Relaxed structures: LaZn

In LaZn, every Zn atom was replaced by Mg, Ag or Hg. Each began in the structure of LaZn, and the atoms and the lattice relaxed within its symmetry.

LaZn (Pm-3m), relaxed in PBE+D3 (VASP):
{"group": "Pm-3m", "cell": {"a": 3.707}, "sites": [["La", "1a", 0, 0, 0], ["Zn", "1b", 0.5, 0.5, 0.5]]}

LaMg (Pm-3m), relaxed in r2SCAN (VASP):
{"group": "Pm-3m", "cell": {"a": 3.973}, "sites": [["La", "1a", 0, 0, 0], ["Mg", "1b", 0.5, 0.5, 0.5]]}

LaMg (Pm-3m), relaxed in PBE+D3 (VASP):
{"group": "Pm-3m", "cell": {"a": 3.902}, "sites": [["La", "1a", 0, 0, 0], ["Mg", "1b", 0.5, 0.5, 0.5]]}

LaAg (Pm-3m), relaxed in PBE+D3 (VASP):
{"group": "Pm-3m", "cell": {"a": 3.795}, "sites": [["Ag", "1b", 0.5, 0.5, 0.5], ["La", "1a", 0, 0, 0]]}

LaHg (Pm-3m), relaxed in r2SCAN (VASP):
{"group": "Pm-3m", "cell": {"a": 3.9}, "sites": [["Hg", "1b", 0.5, 0.5, 0.5], ["La", "1a", 0, 0, 0]]}

LaHg (Pm-3m), relaxed in PBE+D3 (VASP):
{"group": "Pm-3m", "cell": {"a": 3.858}, "sites": [["Hg", "1b", 0.5, 0.5, 0.5], ["La", "1a", 0, 0, 0]]}

LaMg (Pm-3m), held on the lattice of LaZn, relaxed in r2SCAN (VASP):
{"group": "Pm-3m", "cell": {"a": 3.754}, "sites": [["La", "1a", 0, 0, 0], ["Mg", "1b", 0.5, 0.5, 0.5]]}

LaMg (Pm-3m), held on the lattice of LaZn, relaxed in PBE+D3 (VASP):
{"group": "Pm-3m", "cell": {"a": 3.707}, "sites": [["La", "1a", 0, 0, 0], ["Mg", "1b", 0.5, 0.5, 0.5]]}
